Relaxed structures: In5Al2N7

Biaxial strain was applied to In5Al2N7 in the (001) plane. Positive strain is tensile. Indices refer to the conventional cell of the ordered crystal (C2). The atoms and the rest of the lattice relaxed, so that the only stress is the imposed one.

In5Al2N7 (C2), -1.6% biaxial strain in the (001) plane, relaxed in PBEsol (VASP):
{"group": "C2", "cell": {"a": 10.591, "b": 4.724, "c": 7.711, "beta": 98.39}, "sites": [["Al", "4c", 0.2169, 0.7865, 0.6344], ["In", "2b", 0, 0.2862, 0.5], ["In", "4c", 0.0745, 0.7884, 0.2247], ["In", "4c", 0.1471, 0.2886, 0.9227], ["N", "2a", 0, 0.0322, 0], ["N", "4c", 0.0852, 0.5632, 0.7045], ["N", "4c", 0.1605, 0.0391, 0.4444], ["N", "4c", 0.2175, 0.5, 0.1644]]}

In5Al2N7 (C2), -0.8% biaxial strain in the (001) plane, relaxed in PBEsol (VASP):
{"group": "C2", "cell": {"a": 10.677, "b": 4.763, "c": 7.643, "beta": 98.1}, "sites": [["Al", "4c", 0.2171, 0.7864, 0.6343], ["In", "2b", 0, 0.2856, 0.5], ["In", "4c", 0.0741, 0.7872, 0.2247], ["In", "4c", 0.1472, 0.2872, 0.9225], ["N", "2a", 0, 0.0335, 0], ["N", "4c", 0.0854, 0.5638, 0.7043], ["N", "4c", 0.1603, 0.0397, 0.4441], ["N", "4c", 0.2173, 0.5011, 0.1644]]}

In5Al2N7 (C2), +0.8% biaxial strain in the (001) plane, relaxed in PBEsol (VASP):
{"group": "C2", "cell": {"a": 10.849, "b": 4.839, "c": 7.506, "beta": 97.43}, "sites": [["Al", "4c", 0.2173, 0.7862, 0.6341], ["In", "2b", 0, 0.2846, 0.5], ["In", "4c", 0.0735, 0.7851, 0.2246], ["In", "4c", 0.1474, 0.2848, 0.9222], ["N", "2a", 0, 0.0358, 0], ["N", "4c", 0.0858, 0.565, 0.7039], ["N", "4c", 0.16, 0.0407, 0.4437], ["N", "4c", 0.2168, 0.5031, 0.1645]]}

In5Al2N7 (C2), +1.6% biaxial strain in the (001) plane, relaxed in PBEsol (VASP):
{"group": "C2", "cell": {"a": 10.936, "b": 4.878, "c": 7.435, "beta": 97.04}, "sites": [["Al", "4c", 0.2175, 0.7861, 0.634], ["In", "2b", 0, 0.2843, 0.5], ["In", "4c", 0.0732, 0.7842, 0.2246], ["In", "4c", 0.1475, 0.2837, 0.9219], ["N", "2a", 0, 0.0368, 0], ["N", "4c", 0.086, 0.5655, 0.7036], ["N", "4c", 0.1598, 0.041, 0.4434], ["N", "4c", 0.2165, 0.5039, 0.1646]]}

In5Al2N7 (C2), +1.6% biaxial strain in the (001) plane, other dimensions held, relaxed in PBEsol (VASP):
{"group": "C2", "cell": {"a": 10.935, "b": 4.878, "c": 7.578, "beta": 97.91}, "sites": [["Al", "4c", 0.2173, 0.7862, 0.6343], ["In", "2b", 0, 0.2848, 0.5], ["In", "4c", 0.0734, 0.7846, 0.2245], ["In", "4c", 0.1473, 0.284, 0.9226], ["N", "2a", 0, 0.0359, 0], ["N", "4c", 0.0859, 0.5651, 0.7041], ["N", "4c", 0.16, 0.0409, 0.4435], ["N", "4c", 0.2169, 0.5039, 0.1644]]}
